RbGe2N2I3 (Pmmn)

RbGe2N2I3 was built from CsC2N2I3 (Pmmn) by replacing Cs by Rb, then replacing C by Ge.

Method
We optimised the atoms and lattice with plane-wave PBEsol in our DFT code, keeping the symmetry.

Computing times, on virtual CPUs of a shared AMD EPYC server
Method | k-points | One run
PBEsol (our DFT code) | 5×2×7 | 2.1 min on 1 CPU
r2SCAN (VASP) | 5×2×7 | not given
HLE17 (VASP) | 5×2×7 | not given
HSE03 (our DFT code) | 3×1×4 | 2 min on 2 CPUs
HSE06 (VASP) | 3×1×4 | not given
One run is the wall time to compute the 16-atom cell from scratch, at fixed geometry with those k-points, plus any analysis of its bands, orbitals and charges, which differs between methods.

An atom moved by 1.0 Å as the cell relaxed, so its bonds may not be those that it was built with. The cell's proportions changed by 64% as it relaxed. A machine-learned potential finds that this structure, once disturbed, distorts and gains at least 195 meV per atom. The formation energy's elemental references include the I2 molecule.

Structure
The crystal is orthorhombic (Pmmn). Its primitive cell in extended XYZ format, in Å:
16
Lattice="6.5339 0 0 0 19.6637 0 0 0 3.3145" pbc="T T T"
Ge 0 16.174 3.304
Ge 3.267 13.322 0.01
Ge 0 3.49 3.304
Ge 3.267 6.342 0.01
N 0 16.942 1.647
N 3.267 12.553 1.668
N 0 2.721 1.647
N 3.267 7.11 1.668
I 0 9.832 1.076
I 3.267 0 2.238
I 0 6.137 0.115
I 3.267 3.694 3.199
I 0 13.526 0.115
I 3.267 15.969 3.199
Rb 0 0 0.462
Rb 3.267 9.832 2.852

Stability
At 0 K, PBEsol finds it unstable, with imaginary vibration at the zone centre (down to 51i cm⁻¹).

Properties
Method | Formation energy (eV/atom) | Volume per atom (Å³) | Highest TO phonon at Γ (cm⁻¹)
PBEsol | −0.064 | 26.62 | 677

It has no band gap in PBEsol. The machine-learned potential MACE-MPA-0 has no result, as it relaxes the parent to another structure.